Relaxed structures: Pd9NiIn2

In Pd9NiIn2, one Pd atom in 18 (site 3 of 4) was replaced by Fe, Cu or Ag. All runs used one cell of 24 atoms, in which the atoms and the lattice relaxed.

Pd9NiIn2 (P4/mmm), spin-polarized, relaxed in PBEsol:
{"group": "P4/mmm", "cell": {"a": 3.936, "c": 11.581}, "sites": [["In", "2g", 0, 0, 0.328], ["Ni", "1a", 0, 0, 0], ["Pd", "1c", 0.5, 0.5, 0], ["Pd", "2e", 0, 0.5, 0.5], ["Pd", "2h", 0.5, 0.5, 0.3269], ["Pd", "4i", 0, 0.5, 0.1556]]}

Fe substituting for Pd (site 3 of 4) in Pd9NiIn2 (P4/mmm), 1 in 18, spin-polarized, relaxed in PBEsol:
{"group": "I4mm", "cell": {"a": 5.605, "c": 22.738}, "sites": [["Fe", "2a", 0, 0, 0.1632], ["In", "4b", 0, 0.5, 0.1638], ["In", "4b", 0, 0.5, 0.3357], ["Ni", "4b", 0, 0.5, 0.0007], ["Pd", "2a", 0, 0, 0.3354], ["Pd", "2a", 0, 0, 0.5018], ["Pd", "2a", 0, 0, 0.6632], ["Pd", "2a", 0, 0, 0.8358], ["Pd", "2a", 0, 0, 0], ["Pd", "8c", 0.246, 0.246, 0.0802], ["Pd", "8c", 0.2476, 0.2476, 0.2476], ["Pd", "8c", 0.2491, 0.2491, 0.4222]]}

Cu substituting for Pd (site 3 of 4) in Pd9NiIn2 (P4/mmm), 1 in 18, spin-polarized, relaxed in PBEsol:
{"group": "I4mm", "cell": {"a": 5.589, "c": 22.815}, "sites": [["Cu", "2a", 0, 0, 0.1641], ["In", "4b", 0, 0.5, 0.1639], ["In", "4b", 0, 0.5, 0.3355], ["Ni", "4b", 0, 0.5, 0.0007], ["Pd", "2a", 0, 0, 0.0002], ["Pd", "2a", 0, 0, 0.3356], ["Pd", "2a", 0, 0, 0.5013], ["Pd", "2a", 0, 0, 0.6632], ["Pd", "2a", 0, 0, 0.8355], ["Pd", "8c", 0.247, 0.247, 0.0797], ["Pd", "8c", 0.2479, 0.2479, 0.2481], ["Pd", "8c", 0.2496, 0.2496, 0.4222]]}

Ag substituting for Pd (site 3 of 4) in Pd9NiIn2 (P4/mmm), 1 in 18, spin-polarized, relaxed in PBEsol:
{"group": "I4mm", "cell": {"a": 5.619, "c": 22.869}, "sites": [["Ag", "2a", 0, 0, 0.164], ["In", "4b", 0, 0.5, 0.1639], ["In", "4b", 0, 0.5, 0.3363], ["Ni", "4b", 0, 0.5, 0.4998], ["Pd", "2a", 0, 0, 0.3362], ["Pd", "2a", 0, 0, 0.4996], ["Pd", "2a", 0, 0, 0.6632], ["Pd", "2a", 0, 0, 0.8369], ["Pd", "2a", 0, 0, 0.9999], ["Pd", "8c", 0.249, 0.249, 0.7501], ["Pd", "8c", 0.2497, 0.2497, 0.5777], ["Pd", "8c", 0.2499, 0.2499, 0.4222]]}
